Relaxed structures: HfSnS2Te2

One point defect at a time was put into HfSnS2Te2: Te-on-S antisite (site 1 of 4); Te-on-Sn antisite (next to 6 Te); Sn vacancy (next to 6 S). The perfect cell has 36 atoms. Its lattice was held, and the atoms relaxed.

HfSnS2Te2 (P3m1), relaxed in rVV10:
{"group": "P3m1", "cell": {"a": 3.868, "c": 25.576}, "sites": [["Hf", "1a", 0, 0, 0.2675], ["Hf", "1a", 0, 0, 0.7325], ["S", "1b", "1/3", "2/3", 0.5676], ["S", "1b", "1/3", "2/3", 0.7862], ["S", "1c", "2/3", "1/3", 0.4538], ["S", "1c", "2/3", "1/3", 0.6797], ["Sn", "1a", 0, 0, 0.511], ["Sn", "1a", 0, 0, 0.9887], ["Te", "1b", "1/3", "2/3", 0.0676], ["Te", "1b", "1/3", "2/3", 0.3394], ["Te", "1c", "2/3", "1/3", 0.1952], ["Te", "1c", "2/3", "1/3", 0.9107]]}

A neutral Te-on-S antisite (site 1 of 4) in HfSnS2Te2 (P3m1), 36-atom cell, relaxed in rVV10:
{"group": "P31m", "cell": {"a": 6.699, "c": 25.576}, "sites": [["Hf", "3c", 0, 0.3334, 0.2683], ["Hf", "3c", 0, 0.3452, 0.7271], ["S", "1a", 0, 0, 0.5655], ["S", "2b", "1/3", "2/3", 0.5657], ["S", "2b", "1/3", "2/3", 0.7818], ["S", "3c", 0, 0.6665, 0.4521], ["S", "3c", 0, 0.6753, 0.6755], ["Sn", "3c", 0, 0.3325, 0.9926], ["Sn", "3c", 0, 0.3334, 0.5092], ["Te", "1a", 0, 0, 0.0713], ["Te", "1a", 0, 0, 0.3401], ["Te", "1a", 0, 0, 0.7993], ["Te", "2b", "1/3", "2/3", 0.071], ["Te", "2b", "1/3", "2/3", 0.34], ["Te", "3c", 0, 0.6605, 0.9146], ["Te", "3c", 0, 0.6669, 0.1962]]}

A neutral Te-on-Sn antisite (next to 6 Te) in HfSnS2Te2 (P3m1), 36-atom cell, relaxed in rVV10:
{"group": "P31m", "cell": {"a": 6.699, "c": 25.576}, "sites": [["Hf", "1a", 0, 0, 0.2687], ["Hf", "1a", 0, 0, 0.7312], ["Hf", "2b", "1/3", "2/3", 0.2692], ["Hf", "2b", "1/3", "2/3", 0.7313], ["S", "3c", 0, 0.3333, 0.6786], ["S", "3c", 0, 0.3335, 0.4538], ["S", "3c", 0, 0.6665, 0.5675], ["S", "3c", 0, 0.6668, 0.7851], ["Sn", "1a", 0, 0, 0.5109], ["Sn", "2b", "1/3", "2/3", 0.0021], ["Sn", "2b", "1/3", "2/3", 0.5109], ["Te", "1a", 0, 0, 0.9604], ["Te", "3c", 0, 0.3343, 0.1968], ["Te", "3c", 0, 0.3813, 0.9071], ["Te", "3c", 0, 0.667, 0.3407], ["Te", "3c", 0, 0.6987, 0.071]]}

A neutral Sn vacancy (next to 6 S) in HfSnS2Te2 (P3m1), 36-atom cell, relaxed in rVV10:
{"group": "P31m", "cell": {"a": 6.699, "c": 25.576}, "sites": [["Hf", "1a", 0, 0, 0.2766], ["Hf", "1a", 0, 0, 0.7264], ["Hf", "2b", "1/3", "2/3", 0.2755], ["Hf", "2b", "1/3", "2/3", 0.7277], ["S", "3c", 0, 0.3344, 0.6749], ["S", "3c", 0, 0.3426, 0.4499], ["S", "3c", 0, 0.6667, 0.5591], ["S", "3c", 0, 0.6674, 0.7818], ["Sn", "1a", 0, 0, 0.0086], ["Sn", "2b", "1/3", "2/3", 0.5073], ["Sn", "2b", "1/3", "2/3", 0.9803], ["Te", "3c", 0, 0.3006, 0.9109], ["Te", "3c", 0, 0.3308, 0.2034], ["Te", "3c", 0, 0.6229, 0.0697], ["Te", "3c", 0, 0.6635, 0.3489]]}
